Relaxed structures: Lu

Superlattices of Lu and Y were built with (0001) interfaces. Each has n planes of Lu and then n of Y, and n was varied. Each stands free: its atoms and lattice relaxed, so the two kinds of layer share one in-plane lattice. The two pure crystals are given unstrained, in the same structure.

YLu (P-6m2), 1 + 1 superlattice, relaxed in r2SCAN (VASP):
{"group": "P-6m2", "cell": {"a": 3.6, "c": 5.59}, "sites": [["Lu", "1d", "1/3", "2/3", 0.5], ["Y", "1a", 0, 0, 0]]}

YLu (P-6m2), 1 + 1 superlattice, relaxed in PBEsol (VASP):
{"group": "P-6m2", "cell": {"a": 3.525, "c": 5.478}, "sites": [["Lu", "1d", "1/3", "2/3", 0.5], ["Y", "1a", 0, 0, 0]]}

YLu (P-3m1), 2 + 2 superlattice, relaxed in PBEsol (VASP):
{"group": "P-3m1", "cell": {"a": 3.521, "c": 10.942}, "sites": [["Lu", "2d", "1/3", "2/3", 0.3794], ["Y", "2d", "1/3", "2/3", 0.8702]]}

YLu (P-6m2), 3 + 3 superlattice, relaxed in r2SCAN (VASP):
{"group": "P-6m2", "cell": {"a": 3.594, "c": 16.775}, "sites": [["Lu", "1b", 0, 0, 0.5], ["Lu", "2h", "1/3", "2/3", 0.3392], ["Y", "1c", "1/3", "2/3", 0], ["Y", "2g", 0, 0, 0.1728]]}

YLu (P-6m2), 3 + 3 superlattice, relaxed in PBEsol (VASP):
{"group": "P-6m2", "cell": {"a": 3.522, "c": 16.401}, "sites": [["Lu", "1b", 0, 0, 0.5], ["Lu", "2h", "1/3", "2/3", 0.3389], ["Y", "1c", "1/3", "2/3", 0], ["Y", "2g", 0, 0, 0.1724]]}

YLu (P-3m1), 4 + 4 superlattice, relaxed in r2SCAN (VASP):
{"group": "P-3m1", "cell": {"a": 3.594, "c": 22.378}, "sites": [["Lu", "2d", "1/3", "2/3", 0.3193], ["Lu", "2d", "1/3", "2/3", 0.5603], ["Y", "2d", "1/3", "2/3", 0.0646], ["Y", "2d", "1/3", "2/3", 0.8057]]}

YLu (P-3m1), 4 + 4 superlattice, relaxed in PBEsol (VASP):
{"group": "P-3m1", "cell": {"a": 3.518, "c": 21.903}, "sites": [["Lu", "2d", "1/3", "2/3", 0.3188], ["Lu", "2d", "1/3", "2/3", 0.5604], ["Y", "2d", "1/3", "2/3", 0.0645], ["Y", "2d", "1/3", "2/3", 0.806]]}
